Relaxed structures: Ti2Cr2CN3

Films of Ti2Cr2CN3 with (11-20) faces were cut to different thicknesses. Each has the bulk's composition, and bare surfaces. Indices refer to the conventional cell of the ordered crystal (R-3m). The in-plane lattice was held at the bulk's, and all atoms relaxed.

The (11-20) surface of Ti2Cr2CN3 (R-3m), 4.4 Å film, spin-polarized, relaxed in PBEsol:
24
Lattice="9.5545 0.001 0 -0.907 5.0159 0 0 0 15.9428" pbc="T T F"
C 4.777 0 6.426
N 2.235 1.345 6.531
N -0.453 2.508 6.52
N 6.413 3.672 6.531
Ti 8.167 0.533 6.589
Ti 0.48 4.484 6.589
Cr 5.597 1.783 6.77
Cr 3.051 3.234 6.77
N 0 0 7.971
Cr 3.528 0.607 7.971
N 6.922 1.17 7.971
Ti 0.867 1.945 7.971
C 4.324 2.508 7.971
Ti 7.781 3.072 7.971
N 1.725 3.847 7.971
Cr 5.119 4.41 7.971
Cr 5.597 1.783 9.172
Cr 3.051 3.234 9.172
Ti 8.167 0.533 9.354
N 2.235 1.345 9.412
N -0.453 2.508 9.423
N 6.413 3.672 9.412
Ti 0.48 4.484 9.354
C 4.777 0 9.517

The (11-20) surface of Ti2Cr2CN3 (R-3m), 5.9 Å film, spin-polarized, relaxed in PBEsol (doubtful):
32
Lattice="9.5545 0.001 0 -0.907 5.0159 0 0 0 17.4141" pbc="T T F"
C 4.777 0 6.501
N 2.217 1.334 6.492
N -0.453 2.508 6.524
N 6.43 3.683 6.492
Ti 8.15 0.536 6.601
Ti 0.498 4.481 6.601
Cr 5.636 1.896 6.866
Cr 3.012 3.121 6.866
Cr 3.53 0.647 7.811
Cr 5.117 4.37 7.811
N 0 0 7.909
Ti 0.867 1.903 7.878
Ti 7.781 3.114 7.878
N 6.942 1.181 7.96
C 4.324 2.508 8.043
N 1.705 3.836 7.96
C 4.777 0 9.371
Ti 8.234 0.606 9.536
N 2.159 1.328 9.454
N -0.453 2.508 9.505
N 6.489 3.689 9.454
Ti 0.413 4.411 9.536
Cr 5.571 1.862 9.603
Cr 3.077 3.155 9.603
Cr 3.465 0.613 10.548
Cr 5.182 4.404 10.548
Ti 0.951 1.973 10.813
Ti 7.696 3.044 10.813
N 0 0 10.891
N 6.884 1.175 10.922
C 4.324 2.508 10.913
N 1.764 3.842 10.922

The (11-20) surface of Ti2Cr2CN3 (R-3m), 7.4 Å film, spin-polarized, relaxed in PBEsol (doubtful):
40
Lattice="9.5545 0.001 0 -0.907 5.0159 0 0 0 18.8855" pbc="T T F"
C 4.777 0 6.434
N 2.252 1.307 6.517
N -0.453 2.508 6.529
N 6.396 3.71 6.517
Ti 8.109 0.509 6.608
Ti 0.539 4.508 6.608
Cr 5.547 1.785 6.807
Cr 3.1 3.232 6.807
Ti 0.897 1.922 7.823
Ti 7.75 3.095 7.823
N 0 0 7.913
Cr 3.572 0.579 7.973
N 6.888 1.214 7.975
C 4.324 2.508 8.027
N 1.76 3.803 7.975
Cr 5.076 4.438 7.973
C 4.777 0 9.443
Ti 8.257 0.614 9.443
N 2.221 1.27 9.443
Cr 5.665 1.902 9.443
N -0.453 2.508 9.443
Cr 2.983 3.114 9.443
N 6.427 3.747 9.443
Ti 0.39 4.403 9.443
Cr 3.572 0.579 10.912
N 6.888 1.214 10.911
C 4.324 2.508 10.859
N 1.76 3.803 10.911
Cr 5.076 4.438 10.912
N 0 0 10.973
Ti 0.897 1.922 11.063
Ti 7.75 3.095 11.063
Cr 5.547 1.785 12.079
Cr 3.1 3.232 12.079
Ti 8.109 0.509 12.278
Ti 0.539 4.508 12.278
N 2.252 1.307 12.368
N -0.453 2.508 12.356
N 6.396 3.71 12.368
C 4.777 0 12.452
